Relaxed structures: Hf2ZrTiSe8

In Hf2ZrTiSe8, one Hf atom in 6 was replaced by V or Y. All runs used one cell of 36 atoms, in which the atoms and the lattice relaxed.

Hf2ZrTiSe8 (P2/m), relaxed in r2SCAN+D3(BJ):
{"group": "P2/m", "cell": {"a": 8.888, "b": 3.714, "c": 8.918, "beta": 92.39}, "sites": [["Hf", "2n", 0.252, 0.5, 0.7435], ["Se", "2m", 0.0398, 0, 0.7023], ["Se", "2m", 0.4633, 0, 0.7841], ["Se", "2n", 0.2151, 0.5, 0.0396], ["Se", "2n", 0.3009, 0.5, 0.4537], ["Ti", "1g", 0.5, 0, 0.5], ["Zr", "1a", 0, 0, 0]]}

Hf2ZrTiSe8 (P2/m), relaxed in rVV10:
{"group": "P2/m", "cell": {"a": 8.941, "b": 3.756, "c": 8.968, "beta": 93.03}, "sites": [["Hf", "2n", 0.252, 0.5, 0.7434], ["Se", "2m", 0.0369, 0, 0.7001], ["Se", "2m", 0.4657, 0, 0.7867], ["Se", "2n", 0.2172, 0.5, 0.0424], ["Se", "2n", 0.2984, 0.5, 0.4513], ["Ti", "1g", 0.5, 0, 0.5], ["Zr", "1a", 0, 0, 0]]}

V substituting for Hf in Hf2ZrTiSe8 (P2/m), 1 in 6, spin-polarized, relaxed in r2SCAN+D3(BJ):
36
Lattice="-8.8271 0 0.1035 0.2581 0 -8.8566 0 -11.0662 0" pbc="T T T"
Se -6.633 -9.222 -8.496
Se -6.666 -5.533 -8.417
Se -6.666 -1.845 -8.417
Se -3.909 -11.059 -6.893
Se -3.909 -7.384 -6.893
Se -3.899 -3.689 -6.892
Hf -2.037 -9.222 -6.563
Hf -2.035 -5.547 -6.56
Hf -2.035 -1.83 -6.56
Se -0.151 -11.061 -6.221
Se -0.151 -7.382 -6.221
Se -0.159 -3.689 -6.219
Se -6.039 -5.538 -4.774
Se -6.039 -1.84 -4.774
Se -6.08 -9.222 -4.683
Ti -4.319 -11.038 -4.325
Ti -4.319 -7.405 -4.325
Ti -4.263 -3.689 -4.346
Se -2.529 -9.222 -3.968
Se -2.527 -5.544 -3.968
Se -2.527 -1.834 -3.968
Se -8.364 -11.003 -2.564
Se -8.364 -7.441 -2.564
Se -8.4 -3.689 -2.562
V -6.533 -9.222 -2.198
Hf -6.539 -5.572 -2.197
Hf -6.539 -1.805 -2.197
Se -4.712 -11 -1.835
Se -4.712 -7.443 -1.835
Se -4.681 -3.689 -1.836
Se -1.898 -9.222 -0.35
Se -1.902 -5.545 -0.347
Se -1.902 -1.832 -0.347
Zr -0.013 -3.689 -0.022
Zr -8.795 -11.045 0.058
Zr -8.795 -7.399 0.058

V substituting for Hf in Hf2ZrTiSe8 (P2/m), 1 in 6, spin-polarized, relaxed in rVV10:
36
Lattice="-8.885 0 0.1333 0.2888 0 -8.9279 0 -11.1813 0" pbc="T T T"
Se -6.625 -9.318 -8.521
Se -6.667 -5.592 -8.445
Se -6.667 -1.863 -8.445
Se -3.931 -11.174 -6.954
Se -3.931 -7.461 -6.954
Se -3.922 -3.727 -6.946
Hf -2.031 -9.318 -6.608
Hf -2.026 -5.607 -6.605
Hf -2.026 -1.847 -6.605
Se -0.11 -11.175 -6.254
Se -0.11 -7.461 -6.254
Se -0.115 -3.727 -6.255
Se -6.08 -5.598 -4.807
Se -6.08 -1.857 -4.807
Se -6.137 -9.318 -4.725
Ti -4.257 -3.727 -4.364
Ti -4.348 -11.145 -4.345
Ti -4.348 -7.491 -4.345
Se -2.519 -9.318 -3.973
Se -2.511 -5.605 -3.972
Se -2.511 -1.849 -3.972
Se -8.422 -11.105 -2.575
Se -8.422 -7.531 -2.575
Se -8.469 -3.727 -2.573
V -6.557 -9.318 -2.205
Hf -6.575 -5.625 -2.195
Hf -6.575 -1.829 -2.195
Se -4.727 -11.101 -1.812
Se -4.727 -7.534 -1.812
Se -4.688 -3.727 -1.811
Se -1.924 -9.318 -0.367
Se -1.93 -5.606 -0.362
Se -1.93 -1.849 -0.362
Zr -0.02 -3.727 -0.018
Zr -8.845 -11.155 0.087
Zr -8.845 -7.481 0.087

Y substituting for Hf in Hf2ZrTiSe8 (P2/m), 1 in 6, relaxed in r2SCAN+D3(BJ):
36
Lattice="-8.8755 0 0.1897 0.3451 0 -8.9076 0 -11.2134 0" pbc="T T T"
Zr -8.527 -3.738 -8.698
Se -6.624 -5.606 -8.398
Se -6.624 -1.869 -8.398
Se -6.709 -9.344 -8.269
Se -3.828 -7.465 -6.92
Se -3.854 -3.738 -6.904
Se -3.828 -0.011 -6.92
Hf -1.983 -9.344 -6.577
Hf -1.978 -5.612 -6.58
Hf -1.978 -1.863 -6.58
Se -0.122 -7.467 -6.226
Se -0.094 -3.738 -6.244
Se -0.122 -0.009 -6.226
Se -5.937 -9.344 -4.842
Se -6.021 -5.607 -4.744
Se -6.021 -1.868 -4.744
Ti -4.272 -11.212 -4.352
Ti -4.272 -7.477 -4.352
Ti -4.247 -3.738 -4.379
Se -2.499 -9.344 -3.986
Se -2.498 -5.576 -3.998
Se -2.498 -1.899 -3.998
Se -8.431 -3.738 -2.464
Se -8.506 -7.362 -2.441
Se -8.506 -0.114 -2.441
Y -6.558 -9.344 -2.13
Hf -6.557 -5.595 -2.145
Hf -6.557 -1.881 -2.145
Se -4.608 -7.364 -1.854
Se -4.608 -0.111 -1.854
Se -4.685 -3.738 -1.834
Se -1.909 -9.344 -0.313
Se -1.905 -5.583 -0.305
Se -1.905 -1.893 -0.305
Zr -0.004 -7.473 0.001
Zr -0.004 -0.002 0.001

Y substituting for Hf in Hf2ZrTiSe8 (P2/m), 1 in 6, relaxed in rVV10:
36
Lattice="-8.9376 0 0.2278 0.3843 0 -8.9741 0 -11.3409 0" pbc="T T T"
Zr -8.55 -3.78 -8.722
Se -6.62 -5.672 -8.413
Se -6.62 -1.888 -8.413
Se -6.703 -9.451 -8.288
Se -3.844 -7.549 -6.975
Se -3.871 -3.78 -6.955
Se -3.844 -0.011 -6.975
Hf -1.972 -9.451 -6.615
Hf -1.964 -5.68 -6.621
Hf -1.964 -1.881 -6.621
Se -0.075 -7.552 -6.256
Se -0.046 -3.78 -6.275
Se -0.075 -0.009 -6.256
Se -5.982 -9.451 -4.868
Se -6.061 -5.673 -4.77
Se -6.061 -1.888 -4.77
Ti -4.291 -11.338 -4.362
Ti -4.291 -7.564 -4.362
Ti -4.246 -3.78 -4.395
Se -2.482 -9.451 -3.988
Se -2.478 -5.64 -3.999
Se -2.478 -1.921 -3.999
Se -8.5 -3.78 -2.463
Se -8.575 -7.45 -2.44
Se -8.575 -0.11 -2.44
Y -6.597 -9.451 -2.117
Hf -6.594 -5.657 -2.135
Hf -6.594 -1.904 -2.135
Se -4.615 -7.453 -1.83
Se -4.692 -3.78 -1.807
Se -4.615 -0.107 -1.83
Se -1.936 -9.451 -0.328
Se -1.932 -5.645 -0.319
Se -1.932 -1.916 -0.319
Zr -0.004 -7.559 -0.002
Zr -0.004 -0.002 -0.002
